Relaxed structures: Zr2PtGa2

Films of Zr2PtGa2 with (100) faces were cut to different thicknesses. Each has the bulk's composition, and bare surfaces. Indices refer to the conventional cell of the ordered crystal (P4/mbm). The in-plane lattice was held at the bulk's, and all atoms relaxed.

The (100) surface of Zr2PtGa2 (P4/mbm), 6.5 Å film, relaxed in r2SCAN:
10
Lattice="6.5133 0 0 0 4.2008 0 0 0 18.4764" pbc="T T F"
Ga 2.172 2.1 6.507
Zr 4.974 0 6.799
Pt 6.466 2.1 7.71
Ga 3.98 2.1 8.357
Zr 1.947 0 8.533
Zr 5.204 0 9.944
Ga 0.724 2.1 10.119
Pt 3.209 2.1 10.766
Zr 1.718 0 11.678
Ga 5.429 2.1 11.97

The (100) surface of Zr2PtGa2 (P4/mbm), 6.5 Å film, relaxed in PBEsol:
10
Lattice="6.4858 0 0 0 4.1472 0 0 0 18.4764" pbc="T T F"
Ga 2.175 2.074 6.498
Zr 4.935 0 6.807
Pt 6.44 2.074 7.713
Ga 3.958 2.074 8.363
Zr 1.95 0 8.556
Zr 5.193 0 9.92
Ga 0.715 2.074 10.114
Pt 3.197 2.074 10.763
Zr 1.692 0 11.67
Ga 5.418 2.074 11.978

The (100) surface of Zr2PtGa2 (P4/mbm), 9.7 Å film, relaxed in r2SCAN:
15
Lattice="6.5133 0 0 0 4.2008 0 0 0 21.7197" pbc="T T F"
Ga 2.099 2.1 6.503
Zr 4.886 0 6.755
Pt 6.372 2.1 7.653
Ga 3.925 2.1 8.399
Zr 1.998 0 8.496
Zr 5.211 0 9.847
Ga 0.87 2.1 9.964
Pt 3.257 2.1 10.86
Ga 5.643 2.1 11.756
Zr 1.302 0 11.873
Zr 4.516 0 13.224
Ga 2.588 2.1 13.321
Pt 0.141 2.1 14.067
Zr 1.627 0 14.965
Ga 4.415 2.1 15.217

The (100) surface of Zr2PtGa2 (P4/mbm), 9.7 Å film, relaxed in PBEsol:
15
Lattice="6.4858 0 0 0 4.1472 0 0 0 21.7197" pbc="T T F"
Ga 2.119 2.074 6.495
Zr 4.847 0 6.766
Pt 6.352 2.074 7.664
Ga 3.908 2.074 8.412
Zr 2.001 0 8.525
Zr 5.201 0 9.84
Ga 0.867 2.074 9.972
Pt 3.243 2.074 10.86
Ga 5.619 2.074 11.747
Zr 1.285 0 11.879
Zr 4.485 0 13.195
Ga 2.577 2.074 13.307
Pt 0.133 2.074 14.056
Zr 1.639 0 14.953
Ga 4.367 2.074 15.225

The (100) surface of Zr2PtGa2 (P4/mbm), 13.0 Å film, relaxed in r2SCAN:
20
Lattice="6.5133 0 0 0 4.2008 0 0 0 24.963" pbc="T T F"
Ga 2.134 2.1 6.437
Zr 4.905 0 6.723
Pt 6.404 2.1 7.635
Zr 1.975 0 8.411
Ga 3.935 2.1 8.371
Zr 5.231 0 9.808
Ga 0.951 2.1 9.944
Pt 3.335 2.1 10.845
Ga 5.725 2.1 11.743
Zr 1.228 0 11.889
Zr 4.484 0 13.074
Ga 2.469 2.1 13.22
Pt 0.078 2.1 14.118
Ga 4.208 2.1 15.019
Zr 1.975 0 15.155
Zr 5.232 0 16.552
Ga 0.678 2.1 16.592
Pt 3.147 2.1 17.328
Zr 1.649 0 18.24
Ga 5.391 2.1 18.526

The (100) surface of Zr2PtGa2 (P4/mbm), 13.0 Å film, relaxed in PBEsol:
20
Lattice="6.4858 0 0 0 4.1472 0 0 0 24.963" pbc="T T F"
Ga 2.148 2.074 6.451
Zr 4.86 0 6.743
Pt 6.375 2.074 7.656
Ga 3.914 2.074 8.397
Zr 1.984 0 8.454
Zr 5.226 0 9.807
Ga 0.945 2.074 9.962
Pt 3.316 2.074 10.857
Ga 5.697 2.074 11.74
Zr 1.207 0 11.91
Zr 4.45 0 13.053
Ga 2.454 2.074 13.222
Pt 0.073 2.074 14.106
Ga 4.188 2.074 15.001
Zr 1.983 0 15.156
Zr 5.227 0 16.509
Ga 0.671 2.074 16.566
Pt 3.132 2.074 17.307
Zr 1.617 0 18.22
Ga 5.391 2.074 18.512

The (100) surface of Zr2PtGa2 (P4/mbm), 16.2 Å film, relaxed in r2SCAN:
25
Lattice="6.5133 0 0 0 4.2008 0 0 0 28.2063" pbc="T T F"
Ga 2.098 2.1 6.428
Zr 4.851 0 6.708
Pt 6.359 2.1 7.619
Zr 1.942 0 8.394
Ga 3.892 2.1 8.368
Zr 5.203 0 9.781
Ga 0.922 2.1 9.925
Pt 3.298 2.1 10.848
Ga 5.695 2.1 11.72
Zr 1.183 0 11.873
Zr 4.419 0 13.011
Ga 2.38 2.1 13.214
Pt 0 2.1 14.103
Ga 4.134 2.1 14.992
Zr 2.094 0 15.195
Zr 5.33 0 16.333
Ga 0.818 2.1 16.486
Pt 3.216 2.1 17.358
Ga 5.591 2.1 18.281
Zr 1.31 0 18.426
Zr 4.572 0 19.812
Ga 2.621 2.1 19.838
Pt 0.154 2.1 20.587
Zr 1.662 0 21.498
Ga 4.415 2.1 21.779

The (100) surface of Zr2PtGa2 (P4/mbm), 16.2 Å film, relaxed in PBEsol:
25
Lattice="6.4858 0 0 0 4.1472 0 0 0 28.2063" pbc="T T F"
Ga 2.113 2.074 6.446
Zr 4.81 0 6.74
Pt 6.334 2.074 7.651
Zr 1.94 0 8.438
Ga 3.87 2.074 8.403
Zr 5.195 0 9.791
Ga 0.919 2.074 9.953
Pt 3.281 2.074 10.87
Ga 5.67 2.074 11.729
Zr 1.168 0 11.898
Zr 4.386 0 13.001
Ga 2.368 2.074 13.226
Pt 0 2.074 14.103
Ga 4.118 2.074 14.98
Zr 2.1 0 15.205
Zr 5.318 0 16.308
Ga 0.816 2.074 16.477
Pt 3.204 2.074 17.337
Ga 5.567 2.074 18.254
Zr 1.291 0 18.415
Zr 4.546 0 19.768
Ga 2.615 2.074 19.803
Pt 0.151 2.074 20.555
Zr 1.675 0 21.466
Ga 4.373 2.074 21.761
